Relaxed structures: Mo2S3Te

Biaxial strain was applied to a sheet of Mo2S3Te in its plane. Positive strain is tensile. Only the atoms relaxed in the strained cells.

A sheet of Mo2S3Te, relaxed in PBE (VASP):
12
Lattice="11.2416 0 0 0 3.2746 0 0 0 16.9866" pbc="T T F"
Te 6.59 1.637 6.481
S 3.658 0 6.914
S 0.909 1.637 7.013
S 9.452 0 7.068
Mo 5.549 0 8.407
Mo 2.804 1.637 8.488
Mo 8.436 1.637 8.508
Mo 0.068 0 8.595
S 6.475 1.637 9.908
S 3.752 0 10.008
S 1.024 1.637 10.107
Te 9.348 0 10.497

A sheet of Mo2S3Te, -3% biaxial strain in its plane, relaxed in r2SCAN (VASP):
12
Lattice="10.9121 0 0 0 3.1755 0 0 0 16.9866" pbc="T T F"
Te 6.407 1.588 6.446
S 3.549 0 6.89
S 9.177 0 7.044
S 0.873 1.588 7.001
Mo 5.4 0 8.398
Mo 2.724 1.588 8.488
Mo 8.186 1.588 8.507
Mo 0.053 0 8.605
S 6.282 1.588 9.93
S 3.653 0 10.023
S 0.998 1.588 10.133
Te 9.063 0 10.528

A sheet of Mo2S3Te, -3% biaxial strain in its plane, relaxed in PBEsol (GPAW):
12
Lattice="10.7387 0 0 0 3.1283 0 0 0 16.9866" pbc="T T F"
Te 6.301 1.564 6.457
S 3.503 0 6.884
S 9.025 0 7.017
S 0.859 1.564 6.985
Mo 5.321 0 8.415
Mo 2.682 1.564 8.488
Mo 8.056 1.564 8.5
Mo 0.046 0 8.594
S 3.593 0 10.036
S 6.19 1.564 9.959
S 0.974 1.564 10.136
Te 8.919 0 10.52

A sheet of Mo2S3Te, -1.5% biaxial strain in its plane, relaxed in r2SCAN (VASP):
12
Lattice="11.0808 0 0 0 3.2246 0 0 0 16.9866" pbc="T T F"
Te 6.502 1.612 6.47
S 3.603 0 6.907
S 0.892 1.612 7.013
S 9.32 0 7.064
Mo 5.476 0 8.399
Mo 2.764 1.612 8.488
Mo 8.314 1.612 8.509
Mo 0.061 0 8.602
S 6.38 1.612 9.91
S 3.705 0 10.01
S 1.013 1.612 10.116
Te 9.208 0 10.505

A sheet of Mo2S3Te, -1.5% biaxial strain in its plane, relaxed in PBEsol (GPAW):
12
Lattice="10.9048 0 0 0 3.1767 0 0 0 16.9866" pbc="T T F"
Te 6.395 1.588 6.481
S 3.556 0 6.902
S 9.165 0 7.038
S 0.877 1.588 6.999
Mo 5.396 0 8.417
Mo 2.722 1.588 8.488
Mo 8.182 1.588 8.502
Mo 0.054 0 8.591
S 6.287 1.588 9.939
S 3.644 0 10.022
S 0.989 1.588 10.118
Te 9.062 0 10.497

A sheet of Mo2S3Te, +1.5% biaxial strain in its plane, relaxed in r2SCAN (VASP):
12
Lattice="11.4183 0 0 0 3.3228 0 0 0 16.9866" pbc="T T F"
Te 6.686 1.661 6.516
S 3.71 0 6.938
S 0.931 1.661 7.034
S 9.606 0 7.099
Mo 5.625 0 8.404
Mo 2.845 1.661 8.489
Mo 8.571 1.661 8.511
Mo 0.08 0 8.594
S 6.575 1.661 9.875
S 3.806 0 9.986
S 1.045 1.661 10.084
Te 9.501 0 10.462

A sheet of Mo2S3Te, +1.5% biaxial strain in its plane, relaxed in PBEsol (GPAW):
12
Lattice="11.2369 0 0 0 3.2734 0 0 0 16.9866" pbc="T T F"
Te 6.579 1.637 6.526
S 3.662 0 6.936
S 0.914 1.637 7.022
S 9.446 0 7.077
Mo 5.546 0 8.42
Mo 2.802 1.637 8.489
Mo 8.434 1.637 8.505
Mo 0.07 0 8.585
S 6.479 1.637 9.9
S 3.744 0 9.996
S 1.018 1.637 10.084
Te 9.35 0 10.454

A sheet of Mo2S3Te, +3% biaxial strain in its plane, relaxed in r2SCAN (VASP):
12
Lattice="11.587 0 0 0 3.3719 0 0 0 16.9866" pbc="T T F"
Te 6.776 1.686 6.537
S 3.764 0 6.953
S 0.951 1.686 7.042
S 9.75 0 7.115
Mo 5.7 0 8.408
Mo 2.886 1.686 8.489
Mo 8.699 1.686 8.512
Mo 0.09 0 8.59
S 6.672 1.686 9.86
S 3.856 0 9.976
S 1.06 1.686 10.069
Te 9.648 0 10.441

A sheet of Mo2S3Te, +3% biaxial strain in its plane, relaxed in PBEsol (GPAW):
12
Lattice="11.403 0 0 0 3.3218 0 0 0 16.9866" pbc="T T F"
Te 6.669 1.661 6.549
S 3.715 0 6.952
S 0.934 1.661 7.032
S 9.586 0 7.094
Mo 5.619 0 8.424
Mo 2.842 1.661 8.489
Mo 8.56 1.661 8.506
Mo 0.079 0 8.581
S 6.576 1.661 9.883
S 3.793 0 9.984
S 1.033 1.661 10.067
Te 9.495 0 10.433

A sheet of Mo2S3Te, +3% biaxial strain in its plane, relaxed in PBE (VASP):
12
Lattice="11.5788 0 0 0 3.3728 0 0 0 16.9866" pbc="T T F"
Te 6.772 1.686 6.526
S 3.766 0 6.946
S 0.95 1.686 7.032
S 9.738 0 7.102
Mo 5.698 0 8.414
Mo 2.885 1.686 8.489
Mo 8.692 1.686 8.509
Mo 0.087 0 8.587
S 6.671 1.686 9.874
S 3.852 0 9.986
S 1.055 1.686 10.075
Te 9.642 0 10.454
